Relaxed structures: NbN

The crystal structure of NbN was changed from rocksalt to zinc blende, P63/mmc, WC type or P63mc. The composition was held, and the atoms and the lattice relaxed within each structure's symmetry.

NbN (P63mc), unstable to distortion according to a learned potential, relaxed in LDA (VASP):
{"group": "P6_3mc", "cell": {"a": 3.139, "c": 5.939}, "sites": [["N", "2b", "1/3", "2/3", 0.3577], ["Nb", "2b", "1/3", "2/3", 0.0273]]}
